Crystal record: Li2YInSeS3 (Pm)

This crystal was derived from Li2YScSe4 (P2/m) by replacing 75% of the Se by S in an ordered pattern, then replacing Sc by In.

Our DFT code relaxed the cell in r2SCAN, with our DFT code's soft PAW datasets, plane waves to 500 eV, Gaussian smearing of 0.02 eV. That geometry also served for G0W0@r2SCAN (VASP). A copy was also relaxed with PBEsol (our DFT code).

Computing times, on virtual CPUs of a shared AMD EPYC server
Method | k-points | One run
r2SCAN (our DFT code) | 4×7×4 | 57 s on 1 CPU
PBEsol (our DFT code) | 4×7×4 | 35 s on 1 CPU
rSCAN (GPAW) | 4×7×4 | not given
HSE06 (our DFT code) | 2×4×2 | 46 s on 1 CPU
M06-HF (VASP) | 2×4×2 | not given
G0W0@r2SCAN (VASP) | 2×4×2 | not given
evGW0@r2SCAN (VASP) | 2×4×2 | not given
One run is the wall time to compute the 8-atom cell from scratch, at fixed geometry with those k-points, plus any analysis of its bands, orbitals and charges, which differs between methods.

The G0W0@r2SCAN gap is rough, as its basis and k-mesh aren't fully converged. The formation energy's elemental references include the S8 molecule.

Property | r2SCAN | G0W0@r2SCAN | PBEsol
Band gap (eV) | 1.43 | 2.15 | 0.96
Formation energy (eV/atom) | −1.571 | n/a | −1.367
Volume per atom (Å³) | 20.34 | n/a | 19.65
Mean static permittivity | 23.4 | n/a | n/a
Bulk modulus (GPa) | n/a | n/a | 50

In r2SCAN the gap is indirect; the valence edge is mainly Se p and S p. The self-consistent evGW0@r2SCAN in the program VASP gives a band gap of 2.21 eV. M06-HF typically makes a semiconductor's gap 4.5 eV too wide. The hybrid M06-HF in the program VASP disagrees on the band gap, giving 6.76 eV. SCAN+rVV10 in the program VASP has no result, as its relaxation didn't settle in 14 steps.

At 0 K, r2SCAN finds no imaginary vibration at the zone centre.

The crystal is monoclinic (Pm). Its primitive cell in POSCAR format:
Li2YInSeS3
1.0
6.6855 0 -0.0347
0 3.8688 0
-2.2767 0 6.3031
Li In S Se Y
2 1 3 1 1
Direct
0.9996 0 0.969
0.9956 0.5 0.5097
0.5007 0 0.5009
0.2596 0 0.7531
0.7491 0 0.2635
0.7445 0.5 0.7404
0.2414 0.5 0.2591
0.5095 0.5 0.0044